Relaxed structures: Ti3Sn2Sb2

Films of Ti3Sn2Sb2 were cut with (001), (100) or (110) faces. Each has the bulk's composition, and bare surfaces. Indices refer to the conventional cell of the ordered crystal (C2/m). The in-plane lattice was held at the bulk's, and all atoms relaxed.

The (100) surface of Ti3Sn2Sb2 (C2/m), 13.1 Å film, relaxed in PBEsol (VASP):
14
Lattice="4.2143 0 0 0 5.5497 0 0 0 24.9424" pbc="T T F"
Sb 2.107 0.285 6.739
Ti 2.107 3.022 6.69
Sn 0 3.507 8.362
Ti 2.107 1.755 9.113
Sn 0 0.277 10.172
Sb 2.107 3.381 11.397
Ti 2.107 0.607 11.943
Ti 0 4.654 12.999
Sb 0 1.88 13.545
Sn 2.107 4.984 14.77
Ti 0 3.506 15.829
Sn 2.107 1.755 16.58
Sb 0 4.976 18.203
Ti 0 2.239 18.252

The (110) surface of Ti3Sn2Sb2 (C2/m), 8.0 Å film, relaxed in PBEsol (VASP):
14
Lattice="5.5497 -0.0006 0 -1.7546 6.8767 0 0 0 20.4656" pbc="T T F"
Sn 2.932 0.924 7.215
Sb 4.153 3.63 7.218
Ti 1.362 3.541 7.422
Ti 0.119 1.233 8.027
Ti 2.577 5.516 8.907
Sb -0.137 5.819 8.937
Sn 1.358 2.811 10.035
Sn 4.191 1.058 10.43
Sb 3.932 4.926 11.528
Ti 1.218 5.229 11.558
Ti -0.12 2.636 12.439
Ti 4.187 0.327 13.044
Sb 1.396 0.239 13.248
Sn 2.617 2.944 13.25
